Relaxed structures: Ba3SrTa2O9

In Ba3SrTa2O9, every Ba atom was replaced by Ca or Pb. Each began in the structure of Ba3SrTa2O9, and the atoms and the lattice relaxed within its symmetry.

Ba3SrTa2O9 (P-3m1), relaxed in MS1 (VASP):
{"group": "P-3m1", "cell": {"a": 5.972, "c": 7.706}, "sites": [["Ba", "1a", 0, 0, 0], ["Ba", "2d", "1/3", "2/3", 0.295], ["O", "3e", 0, 0.5, 0], ["O", "6i", 0.1772, 0.3545, 0.7037], ["Sr", "1b", 0, 0, 0.5], ["Ta", "2d", "1/3", "2/3", 0.8334]]}

Ca3SrTa2O9 (P-3m1), unstable to distortion according to a learned potential, relaxed in PBEsol (VASP):
{"group": "P-3m1", "cell": {"a": 5.638, "c": 8.104}, "sites": [["Ca", "1a", 0, 0, 0], ["Ca", "2d", "1/3", "2/3", 0.216], ["O", "3e", 0, 0.5, 0], ["O", "6i", 0.1637, 0.3274, 0.7226], ["Sr", "1b", 0, 0, 0.5], ["Ta", "2d", "1/3", "2/3", 0.8291]]}

Ca3SrTa2O9 (P-3m1), unstable to distortion according to a learned potential, relaxed in r2SCAN (VASP):
{"group": "P-3m1", "cell": {"a": 5.665, "c": 8.113}, "sites": [["Ca", "1a", 0, 0, 0], ["Ca", "2d", "1/3", "2/3", 0.2193], ["O", "3e", 0, 0.5, 0], ["O", "6i", 0.1648, 0.3296, 0.7225], ["Sr", "1b", 0, 0, 0.5], ["Ta", "2d", "1/3", "2/3", 0.8295]]}

Ca3SrTa2O9 (P-3m1), unstable to distortion according to a learned potential, relaxed in MS1 (VASP):
{"group": "P-3m1", "cell": {"a": 5.688, "c": 8.146}, "sites": [["Ca", "1a", 0, 0, 0], ["Ca", "2d", "1/3", "2/3", 0.218], ["O", "3e", 0, 0.5, 0], ["O", "6i", 0.1658, 0.3316, 0.722], ["Sr", "1b", 0, 0, 0.5], ["Ta", "2d", "1/3", "2/3", 0.8287]]}

Pb3SrTa2O9 (P-3m1), unstable to distortion according to a learned potential, relaxed in MS1 (VASP):
{"group": "P-3m1", "cell": {"a": 5.846, "c": 8.1}, "sites": [["O", "3e", 0, 0.5, 0], ["O", "6i", 0.1698, 0.3396, 0.7182], ["Pb", "1a", 0, 0, 0], ["Pb", "2d", "1/3", "2/3", 0.2298], ["Sr", "1b", 0, 0, 0.5], ["Ta", "2d", "1/3", "2/3", 0.8225]]}

Pb3SrTa2O9 (P-3m1), held on the lattice of Ba3SrTa2O9, relaxed in HSE06 (VASP) (doubtful: two programs disagree under PBEsol):
{"group": "P-3m1", "cell": {"a": 5.944, "c": 7.642}, "sites": [["O", "3e", 0, 0.5, 0], ["O", "6i", 0.172, 0.3441, 0.7123], ["Pb", "1a", 0, 0, 0], ["Pb", "2d", "1/3", "2/3", 0.2438], ["Sr", "1b", 0, 0, 0.5], ["Ta", "2d", "1/3", "2/3", 0.8208]]}

Pb3SrTa2O9 (P-3m1), held on the lattice of Ba3SrTa2O9, relaxed in PBEsol (VASP) (doubtful: two programs disagree under PBEsol):
{"group": "P-3m1", "cell": {"a": 5.913, "c": 7.639}, "sites": [["O", "3e", 0, 0.5, 0], ["O", "6i", 0.1704, 0.3408, 0.7125], ["Pb", "1a", 0, 0, 0], ["Pb", "2d", "1/3", "2/3", 0.2455], ["Sr", "1b", 0, 0, 0.5], ["Ta", "2d", "1/3", "2/3", 0.8221]]}

Pb3SrTa2O9 (P-3m1), held on the lattice of Ba3SrTa2O9, relaxed in r2SCAN (VASP) (doubtful: two programs disagree under PBEsol):
{"group": "P-3m1", "cell": {"a": 5.968, "c": 7.585}, "sites": [["O", "3e", 0, 0.5, 0], ["O", "6i", 0.172, 0.3439, 0.711], ["Pb", "1a", 0, 0, 0], ["Pb", "2d", "1/3", "2/3", 0.2483], ["Sr", "1b", 0, 0, 0.5], ["Ta", "2d", "1/3", "2/3", 0.8208]]}

Pb3SrTa2O9 (P-3m1), held on the lattice of Ba3SrTa2O9, relaxed in MS1 (VASP):
{"group": "P-3m1", "cell": {"a": 5.972, "c": 7.706}, "sites": [["O", "3e", 0, 0.5, 0], ["O", "6i", 0.1722, 0.3443, 0.7122], ["Pb", "1a", 0, 0, 0], ["Pb", "2d", "1/3", "2/3", 0.2387], ["Sr", "1b", 0, 0, 0.5], ["Ta", "2d", "1/3", "2/3", 0.8187]]}
